Relaxed structures: Sc3InN4

The Sc and In atoms of Sc3InN4 were arranged in different patterns on the sites that they share. All patterns used one cell of 16 atoms with 8 of these sites, and the atoms and the lattice relaxed.

Sc3InN4 (C2/m), C2/m order with 46% unlike pairs, relaxed in r2SCAN (VASP):
{"group": "C2/m", "cell": {"a": 11.165, "b": 6.423, "c": 5.581, "beta": 109.51}, "sites": [["In", "4i", 0.1257, 0, 0.7471], ["N", "2a", 0, 0, 0], ["N", "2b", 0, 0.5, 0], ["N", "4e", 0.25, 0.25, 0], ["N", "4h", 0, 0.2592, 0.5], ["N", "4i", 0.2471, 0.5, 0.5098], ["Sc", "4i", 0.125, 0.5, 0.7498], ["Sc", "8j", 0.1248, 0.2496, 0.2487]]}

Sc3InN4 (Cmmm), relaxed in r2SCAN (VASP):
{"group": "Cmmm", "cell": {"a": 6.404, "b": 9.133, "c": 3.223}, "sites": [["In", "2c", 0, 0.5, 0.5], ["N", "4g", 0.2427, 0, 0], ["N", "4j", 0, 0.2438, 0.5], ["Sc", "2d", 0, 0, 0.5], ["Sc", "4e", 0.25, 0.25, 0]]}

Sc3InN4 (C2/c), relaxed in r2SCAN (VASP):
{"group": "C2/c", "cell": {"a": 11.119, "b": 6.44, "c": 5.58, "beta": 109.38}, "sites": [["In", "4e", 0, 0.1288, 0.25], ["N", "8f", 0.1279, 0.3827, 0.5078], ["N", "8f", 0.1288, 0.1297, 0.998], ["Sc", "4e", 0, 0.3744, 0.75], ["Sc", "8f", 0.2499, 0.1245, 0.7507]]}

Sc3InN4 (C2/m), C2/m order with 42% unlike pairs, relaxed in r2SCAN (VASP):
{"group": "C2/m", "cell": {"a": 10.64, "b": 3.226, "c": 5.57, "beta": 99.77}, "sites": [["In", "2a", 0, 0, 0], ["N", "4i", 0.1266, 0, 0.3847], ["N", "4i", 0.1302, 0.5, 0.8702], ["Sc", "2d", 0, 0.5, 0.5], ["Sc", "4i", 0.2497, 0, 0.7491]]}
